Relaxed structures: Hf2Si

In Hf2Si, one Hf atom in 16 was replaced by Fe or Lu. All runs used one cell of 24 atoms, in which the atoms and the lattice relaxed.

Hf2Si (I4/mcm), relaxed in SG4 (VASP):
{"group": "I4/mcm", "cell": {"a": 6.516, "c": 5.145}, "sites": [["Hf", "8h", 0.1569, 0.3431, 0.5], ["Si", "4a", 0, 0, 0.25]]}

Hf2Si (I4/mcm), relaxed in r2SCAN+rVV10 (our DFT code):
{"group": "I4/mcm", "cell": {"a": 6.54, "c": 5.157}, "sites": [["Hf", "8h", 0.1565, 0.3435, 0.5], ["Si", "4a", 0, 0, 0.25]]}

Hf2Si (I4/mcm), relaxed in HISS (our DFT code):
{"group": "I4/mcm", "cell": {"a": 6.571, "c": 5.16}, "sites": [["Hf", "8h", 0.1563, 0.3437, 0.5], ["Si", "4a", 0, 0, 0.25]]}

Fe substituting for Hf in Hf2Si (I4/mcm), 1 in 16, spin-polarized, relaxed in r2SCAN (our DFT code):
{"group": "Imm2", "cell": {"a": 9.182, "b": 10.334, "c": 9.215}, "sites": [["Fe", "2b", 0, 0.5, 0.3376], ["Hf", "2a", 0, 0, 0.3436], ["Hf", "2a", 0, 0, 0.66], ["Hf", "2b", 0, 0.5, 0.6474], ["Hf", "4c", 0.1576, 0.5, 0.9991], ["Hf", "4c", 0.1583, 0, 0], ["Hf", "4d", 0, 0.2497, 0.8443], ["Hf", "4d", 0, 0.2519, 0.1598], ["Hf", "8e", 0.1578, 0.2478, 0.5004], ["Si", "8e", 0.2462, 0.3767, 0.2516], ["Si", "8e", 0.2488, 0.3755, 0.7492]]}

Fe substituting for Hf in Hf2Si (I4/mcm), 1 in 16, spin-polarized, relaxed in PBEsol (our DFT code):
{"group": "Imm2", "cell": {"a": 9.046, "b": 10.306, "c": 9.147}, "sites": [["Fe", "2b", 0, 0.5, 0.3334], ["Hf", "2a", 0, 0, 0.3438], ["Hf", "2a", 0, 0, 0.6614], ["Hf", "2b", 0, 0.5, 0.6398], ["Hf", "4c", 0.1578, 0.5, 0.9996], ["Hf", "4c", 0.16, 0, 0.0003], ["Hf", "4d", 0, 0.248, 0.8449], ["Hf", "4d", 0, 0.2507, 0.1594], ["Hf", "8e", 0.159, 0.2466, 0.501], ["Si", "8e", 0.2426, 0.3782, 0.2528], ["Si", "8e", 0.2478, 0.3759, 0.7495]]}

Fe substituting for Hf in Hf2Si (I4/mcm), 1 in 16, spin-polarized, relaxed in r2SCAN+rVV10 (our DFT code):
{"group": "Imm2", "cell": {"a": 9.153, "b": 10.308, "c": 9.191}, "sites": [["Fe", "2b", 0, 0.5, 0.3379], ["Hf", "2a", 0, 0, 0.3437], ["Hf", "2a", 0, 0, 0.6599], ["Hf", "2b", 0, 0.5, 0.647], ["Hf", "4c", 0.1576, 0.5, 0.9992], ["Hf", "4c", 0.1583, 0, 0], ["Hf", "4d", 0, 0.2495, 0.8445], ["Hf", "4d", 0, 0.2517, 0.1595], ["Hf", "8e", 0.1577, 0.2479, 0.5003], ["Si", "8e", 0.2459, 0.3767, 0.2516], ["Si", "8e", 0.2487, 0.3755, 0.7493]]}

Lu substituting for Hf in Hf2Si (I4/mcm), 1 in 16, relaxed in r2SCAN (our DFT code):
{"group": "Imm2", "cell": {"a": 9.337, "b": 10.365, "c": 9.291}, "sites": [["Hf", "2a", 0, 0, 0.3431], ["Hf", "2a", 0, 0, 0.6566], ["Hf", "2b", 0, 0.5, 0.6601], ["Hf", "4c", 0.1552, 0, 0.0002], ["Hf", "4c", 0.1572, 0.5, 0.9989], ["Hf", "4d", 0, 0.2489, 0.1561], ["Hf", "4d", 0, 0.2511, 0.8428], ["Hf", "8e", 0.1566, 0.2486, 0.5006], ["Lu", "2b", 0, 0.5, 0.3453], ["Si", "8e", 0.2475, 0.1266, 0.7496], ["Si", "8e", 0.2498, 0.3751, 0.7494]]}

Lu substituting for Hf in Hf2Si (I4/mcm), 1 in 16, relaxed in PBEsol (our DFT code):
{"group": "Imm2", "cell": {"a": 9.264, "b": 10.311, "c": 9.222}, "sites": [["Hf", "2a", 0, 0, 0.3429], ["Hf", "2a", 0, 0, 0.6567], ["Hf", "2b", 0, 0.5, 0.6606], ["Hf", "4c", 0.1555, 0, 0.0002], ["Hf", "4c", 0.1574, 0.5, 0.9991], ["Hf", "4d", 0, 0.2489, 0.1562], ["Hf", "4d", 0, 0.2511, 0.8427], ["Hf", "8e", 0.1568, 0.2486, 0.5005], ["Lu", "2b", 0, 0.5, 0.3452], ["Si", "8e", 0.2476, 0.1265, 0.7497], ["Si", "8e", 0.2499, 0.3751, 0.7494]]}

Lu substituting for Hf in Hf2Si (I4/mcm), 1 in 16, relaxed in SG4 (VASP):
{"group": "Imm2", "cell": {"a": 9.274, "b": 10.313, "c": 9.232}, "sites": [["Hf", "2a", 0, 0, 0.3428], ["Hf", "2a", 0, 0, 0.6568], ["Hf", "2b", 0, 0.5, 0.6609], ["Hf", "4c", 0.1555, 0, 0.0002], ["Hf", "4c", 0.1575, 0.5, 0.999], ["Hf", "4d", 0, 0.2488, 0.1562], ["Hf", "4d", 0, 0.2511, 0.8427], ["Hf", "8e", 0.1569, 0.2486, 0.5005], ["Lu", "2b", 0, 0.5, 0.3451], ["Si", "8e", 0.2475, 0.1265, 0.7496], ["Si", "8e", 0.2499, 0.3751, 0.7494]]}

Lu substituting for Hf in Hf2Si (I4/mcm), 1 in 16, relaxed in r2SCAN+rVV10 (our DFT code):
{"group": "Imm2", "cell": {"a": 9.311, "b": 10.337, "c": 9.265}, "sites": [["Hf", "2a", 0, 0, 0.3432], ["Hf", "2a", 0, 0, 0.6565], ["Hf", "2b", 0, 0.5, 0.6598], ["Hf", "4c", 0.1551, 0, 0.0002], ["Hf", "4c", 0.1571, 0.5, 0.999], ["Hf", "4d", 0, 0.249, 0.1561], ["Hf", "4d", 0, 0.2511, 0.8429], ["Hf", "8e", 0.1565, 0.2486, 0.5006], ["Lu", "2b", 0, 0.5, 0.3454], ["Si", "8e", 0.2476, 0.1266, 0.7497], ["Si", "8e", 0.2498, 0.3751, 0.7494]]}

Lu substituting for Hf in Hf2Si (I4/mcm), 1 in 16, relaxed in HSE06 (our DFT code):
{"group": "Imm2", "cell": {"a": 9.377, "b": 10.378, "c": 9.327}, "sites": [["Hf", "2a", 0, 0, 0.3437], ["Hf", "2a", 0, 0, 0.6563], ["Hf", "2b", 0, 0.5, 0.6599], ["Hf", "4c", 0.1548, 0, 0.0002], ["Hf", "4c", 0.1567, 0.5, 0.9989], ["Hf", "4d", 0, 0.2487, 0.1557], ["Hf", "4d", 0, 0.251, 0.843], ["Hf", "8e", 0.1563, 0.2486, 0.5008], ["Lu", "2b", 0, 0.5, 0.3453], ["Si", "8e", 0.2473, 0.1267, 0.7496], ["Si", "8e", 0.2497, 0.3751, 0.7494]]}

Lu substituting for Hf in Hf2Si (I4/mcm), 1 in 16, relaxed in HISS (our DFT code):
{"group": "Imm2", "cell": {"a": 9.362, "b": 10.347, "c": 9.31}, "sites": [["Hf", "2a", 0, 0, 0.3438], ["Hf", "2a", 0, 0, 0.6564], ["Hf", "2b", 0, 0.5, 0.6593], ["Hf", "4c", 0.1547, 0, 0.0003], ["Hf", "4c", 0.1566, 0.5, 0.9988], ["Hf", "4d", 0, 0.2488, 0.1558], ["Hf", "4d", 0, 0.2509, 0.8431], ["Hf", "8e", 0.1562, 0.2486, 0.5008], ["Lu", "2b", 0, 0.5, 0.3452], ["Si", "8e", 0.2473, 0.1266, 0.7496], ["Si", "8e", 0.2497, 0.3751, 0.7495]]}
